Relaxed structures: Sc2Ge2Se2S3

In Sc2Ge2Se2S3, every Sc atom was replaced by Al, Ga or Sb. Each began in the structure of Sc2Ge2Se2S3, and the atoms and the lattice relaxed within its symmetry.

Ga2Ge2Se2S3 (P3m1), held on the lattice of Sc2Ge2Se2S3, relaxed in rev-vdW-DF2 (VASP) (doubtful: the result may have an error that comes from the set-up or the analysis):
{"group": "P3m1", "cell": {"a": 3.821, "c": 15.463}, "sites": [["Ga", "1a", 0, 0, 0.3131], ["Ga", "1a", 0, 0, 0.6779], ["Ge", "1b", "1/3", "2/3", 0.9018], ["Ge", "1c", "2/3", "1/3", 0.1057], ["S", "1a", 0, 0, 0.0034], ["S", "1b", "1/3", "2/3", 0.2031], ["S", "1b", "1/3", "2/3", 0.6091], ["Se", "1c", "2/3", "1/3", 0.3917], ["Se", "1c", "2/3", "1/3", 0.7943]]}
